Relaxed structures: HfTeHI

Shear strain was applied to HfTeHI between [1-100] and [0001]. The strain is the decrease of the right angle between them, in hundredths of a radian. Indices refer to the conventional cell of the ordered crystal (R3m). Only the atoms relaxed in the strained cells.

HfTeHI (R3m), relaxed in HSE06+D3 (VASP):
{"group": "R3m", "cell": {"a": 3.715, "c": 22.482}, "sites": [["H", "3a", 0, 0, 0.6637], ["Hf", "3a", 0, 0, 0.0001], ["I", "3a", 0, 0, 0.242], ["Te", "3a", 0, 0, 0.4176]]}

HfTeHI (R3m), relaxed in rVV10 (our DFT code):
{"group": "R3m", "cell": {"a": 3.79, "c": 22.441}, "sites": [["H", "3a", 0, 0, 0.6637], ["Hf", "3a", 0, 0, 0.0004], ["I", "3a", 0, 0, 0.2396], ["Te", "3a", 0, 0, 0.4198]]}

HfTeHI (R3m), +2.25% shear strain between [1-100] and [0001], relaxed in HSE06+D3 (VASP):
{"group": "Cm", "cell": {"a": 6.434, "b": 3.715, "c": 7.749, "beta": 104.77}, "sites": [["H", "2a", 0.3362, 0, 0.0088], ["Hf", "2a", 0.5, 0.5, 0.9996], ["I", "2a", 0.2515, 0.5, 0.2739], ["Te", "2a", 0.0888, 0.5, 0.7471]]}

HfTeHI (R3m), +2.25% shear strain between [1-100] and [0001], relaxed in rVV10 (our DFT code):
{"group": "Cm", "cell": {"a": 6.565, "b": 3.79, "c": 7.747, "beta": 105.12}, "sites": [["H", "2a", 0.3362, 0, 0.0089], ["Hf", "2a", 0.4997, 0.5, 0.9989], ["I", "2a", 0.2543, 0.5, 0.2812], ["Te", "2a", 0.0863, 0.5, 0.7406]]}

HfTeHI (R3m), +2.25% shear strain between [1-100] and [0001], relaxed in r2SCAN+D3(BJ) (our DFT code):
{"group": "Cm", "cell": {"a": 6.483, "b": 3.743, "c": 7.725, "beta": 104.95}, "sites": [["H", "2a", 0.3363, 0, 0.0089], ["Hf", "2a", 0.4997, 0.5, 0.9991], ["I", "2a", 0.2527, 0.5, 0.2768], ["Te", "2a", 0.0878, 0.5, 0.7447]]}

HfTeHI (R3m), +4.5% shear strain between [1-100] and [0001], relaxed in HSE06+D3 (VASP):
{"group": "Cm", "cell": {"a": 6.436, "b": 3.715, "c": 7.704, "beta": 103.57}, "sites": [["H", "2a", 0.3362, 0, 0.0088], ["Hf", "2a", 0.0001, 0, 0.9996], ["I", "2a", 0.2451, 0.5, 0.2739], ["Te", "2a", 0.0951, 0.5, 0.7471]]}

HfTeHI (R3m), +4.5% shear strain between [1-100] and [0001], relaxed in rVV10 (our DFT code):
{"group": "Cm", "cell": {"a": 6.566, "b": 3.79, "c": 7.7, "beta": 103.92}, "sites": [["H", "2a", 0.3362, 0, 0.0089], ["Hf", "2a", 0.4997, 0.5, 0.9989], ["I", "2a", 0.2482, 0.5, 0.2811], ["Te", "2a", 0.0924, 0.5, 0.7406]]}

HfTeHI (R3m), +4.5% shear strain between [1-100] and [0001], relaxed in r2SCAN+D3(BJ) (our DFT code):
{"group": "Cm", "cell": {"a": 6.484, "b": 3.743, "c": 7.679, "beta": 103.75}, "sites": [["H", "2a", 0.3362, 0, 0.0089], ["Hf", "2a", 0.4998, 0.5, 0.9991], ["I", "2a", 0.2467, 0.5, 0.2768], ["Te", "2a", 0.0938, 0.5, 0.7447]]}

HfTeHI (R3m), +6.75% shear strain between [1-100] and [0001], relaxed in HSE06+D3 (VASP):
{"group": "Cm", "cell": {"a": 6.438, "b": 3.715, "c": 7.659, "beta": 102.37}, "sites": [["H", "2a", 0.3362, 0, 0.0088], ["Hf", "2a", 0.0001, 0, 0.9996], ["I", "2a", 0.2388, 0.5, 0.2739], ["Te", "2a", 0.1014, 0.5, 0.7471]]}

HfTeHI (R3m), +6.75% shear strain between [1-100] and [0001], relaxed in rVV10 (our DFT code):
{"group": "Cm", "cell": {"a": 6.568, "b": 3.79, "c": 7.655, "beta": 102.71}, "sites": [["H", "2a", 0.3362, 0, 0.0089], ["Hf", "2a", 0.4997, 0.5, 0.9989], ["I", "2a", 0.2423, 0.5, 0.281], ["Te", "2a", 0.0983, 0.5, 0.7407]]}

HfTeHI (R3m), +6.75% shear strain between [1-100] and [0001], relaxed in r2SCAN+D3(BJ) (our DFT code):
{"group": "Cm", "cell": {"a": 6.486, "b": 3.743, "c": 7.634, "beta": 102.55}, "sites": [["H", "2a", 0.3362, 0, 0.0089], ["Hf", "2a", 0.4998, 0.5, 0.9991], ["I", "2a", 0.2407, 0.5, 0.2767], ["Te", "2a", 0.0998, 0.5, 0.7447]]}
